Computed properties of Ag8TeSe3 (P1)

Ag8TeSe3 was modelled from Ag2S (P212121) by replacing S by Te, then replacing 75% of the Te by Se in an ordered pattern.

How was it computed?
r2SCAN: meta-GGA DFT (our DFT code), gave the structure
PBEsol: plane-wave DFT (our DFT code), relaxed for itself
PET-OMAD-S+D3(BJ): machine-learned potential, relaxed for itself

Computing times, on virtual CPUs of a shared Intel Xeon server
Method | k-points | One run
r2SCAN (our DFT code) | 6×4×3 | 2.6 min on 2 CPUs
PBEsol (our DFT code) | 6×4×3 | 3.2 min on 1 CPU
B3LYP (VASP) | 3×2×2 | not given
HSE06 (VASP) | 3×2×2 | not given
PET-OMAD-S+D3(BJ) | n/a | under 1 s on 1 CPU
One run is the wall time to compute the 12-atom cell from scratch, at fixed geometry with those k-points, plus any analysis of its bands, orbitals and charges, which differs between methods.

What does the calculation predict?
Property | r2SCAN | PBEsol | PET-OMAD-S+D3(BJ)
Formation energy (eV/atom) | −0.119 | −0.039 | −0.011
Volume per atom (Å³) | 20.92 | 19.84 | 18.65
Bulk modulus (GPa) | n/a | 68 | 85
Shear modulus (GPa) | n/a | 15 | 17
Debye temperature from elasticity (K) | n/a | 162 | 173

It has no band gap in r2SCAN.

What is known of its stability?
At 0 K, r2SCAN finds no imaginary vibration at the zone centre. Its r2SCAN energy of mixing from Ag2Te and Ag2Se in the P212121 structure is +4 meV/atom.

Where are the atoms?
data_Ag8TeSe3
_symmetry_space_group_name_H-M 'P1'
_symmetry_Int_Tables_number 1
_cell_length_a 4.484
_cell_length_b 7.126
_cell_length_c 7.859
_cell_angle_alpha 90.12
_cell_angle_beta 90.54
_cell_angle_gamma 90.81
loop_
_atom_site_label
_atom_site_fract_x
_atom_site_fract_y
_atom_site_fract_z
Se1 0.8796 0.9929 0.3425
Se2 0.6202 0.0068 0.836
Se3 0.3743 0.5071 0.6629
Te1 0.1171 0.4937 0.1678
Ag1 0.9853 0.2277 0.6242
Ag2 0.5403 0.773 0.1104
Ag3 0.4853 0.2604 0.3895
Ag4 0.024 0.7351 0.8714
Ag5 0.7808 0.6293 0.4446
Ag6 0.6921 0.379 0.9277
Ag7 0.303 0.8817 0.5614
Ag8 0.198 0.1135 0.0617